Relaxed structures: CrSBr

A uniaxial stress strained a sheet of CrSBr in its plane, at right angles to a shortest lattice vector. Positive strain is tensile. The atoms and the rest of the lattice relaxed, so that the only stress is the imposed one.

A sheet of CrSBr, spin-polarized, relaxed in r2SCAN (VASP):
6
Lattice="0 3.5341 0 -4.7523 0 0 0 0 18.6012" pbc="T T F"
Br 0 0 6.496
Cr 0 1.767 8.281
S -2.376 1.767 8.71
S 0 0 9.892
Cr -2.376 0 10.32
Br -2.376 1.767 12.105

A sheet of CrSBr, -2.4% uniaxial strain in its plane, at right angles to a shortest lattice vector, spin-polarized, relaxed in r2SCAN (VASP):
6
Lattice="0 3.5444 0 -4.6377 0 0 0 0 18.6012" pbc="T T F"
Br 0 0 6.479
Cr 0 1.772 8.261
S -2.319 1.772 8.727
S 0 0 9.874
Cr -2.319 0 10.341
Br -2.319 1.772 12.122

A sheet of CrSBr, -2.4% uniaxial strain in its plane, at right angles to a shortest lattice vector, spin-polarized, relaxed in PBE (VASP):
6
Lattice="0 3.5551 0 -4.623 0 0 0 0 18.6012" pbc="T T F"
Br 0 0 6.458
Cr 0 1.778 8.252
S -2.312 1.778 8.749
S 0 0 9.852
Cr -2.312 0 10.349
Br -2.312 1.778 12.143

A sheet of CrSBr, -1.2% uniaxial strain in its plane, at right angles to a shortest lattice vector, spin-polarized, relaxed in r2SCAN (VASP):
6
Lattice="0 3.539 0 -4.6948 0 0 0 0 18.6012" pbc="T T F"
Br 0 0 6.487
Cr 0 1.769 8.271
S -2.347 1.769 8.718
S 0 0 9.883
Cr -2.347 0 10.33
Br -2.347 1.769 12.114

A sheet of CrSBr, -1.2% uniaxial strain in its plane, at right angles to a shortest lattice vector, spin-polarized, relaxed in PBE (VASP):
6
Lattice="0 3.5493 0 -4.6799 0 0 0 0 18.6012" pbc="T T F"
Br 0 0 6.466
Cr 0 1.775 8.261
S -2.34 1.775 8.741
S 0 0 9.86
Cr -2.34 0 10.34
Br -2.34 1.775 12.136

A sheet of CrSBr, +1.2% uniaxial strain in its plane, at right angles to a shortest lattice vector, spin-polarized, relaxed in r2SCAN (VASP):
6
Lattice="0 3.5288 0 -4.8088 0 0 0 0 18.6012" pbc="T T F"
Br 0 0 6.503
Cr 0 1.764 8.289
S -2.404 1.764 8.703
S 0 0 9.899
Cr -2.404 0 10.312
Br -2.404 1.764 12.098

A sheet of CrSBr, +1.2% uniaxial strain in its plane, at right angles to a shortest lattice vector, spin-polarized, relaxed in PBE (VASP):
6
Lattice="0 3.5386 0 -4.7936 0 0 0 0 18.6012" pbc="T T F"
Br 0 0 6.48
Cr 0 1.769 8.279
S -2.397 1.769 8.727
S 0 0 9.874
Cr -2.397 0 10.322
Br -2.397 1.769 12.121

A sheet of CrSBr, +2.4% uniaxial strain in its plane, at right angles to a shortest lattice vector, spin-polarized, relaxed in r2SCAN (VASP):
6
Lattice="0 3.5247 0 -4.8658 0 0 0 0 18.6012" pbc="T T F"
Br 0 0 6.511
Cr 0 1.762 8.298
S -2.433 1.762 8.696
S 0 0 9.905
Cr -2.433 0 10.303
Br -2.433 1.762 12.091

A sheet of CrSBr, +2.4% uniaxial strain in its plane, at right angles to a shortest lattice vector, spin-polarized, relaxed in PBE (VASP):
6
Lattice="0 3.5337 0 -4.8504 0 0 0 0 18.6012" pbc="T T F"
Br 0 0 6.487
Cr 0 1.767 8.287
S -2.425 1.767 8.721
S 0 0 9.88
Cr -2.425 0 10.315
Br -2.425 1.767 12.114

A sheet of CrSBr, +2.4% uniaxial strain in its plane, at right angles to a shortest lattice vector, other dimensions held, spin-polarized, relaxed in r2SCAN (VASP):
6
Lattice="0 3.5335 0 -4.8658 0 0 0 0 18.6012" pbc="T T F"
Br 0 0 6.514
Cr 0 1.767 8.298
S -2.433 1.767 8.697
S 0 0 9.904
Cr -2.433 0 10.303
Br -2.433 1.767 12.088

A sheet of CrSBr, +2.4% uniaxial strain in its plane, at right angles to a shortest lattice vector, other dimensions held, spin-polarized, relaxed in PBE (VASP):
6
Lattice="0 3.5439 0 -4.8504 0 0 0 0 18.6012" pbc="T T F"
Br 0 0 6.491
Cr 0 1.772 8.288
S -2.425 1.772 8.723
S 0 0 9.879
Cr -2.425 0 10.313
Br -2.425 1.772 12.11
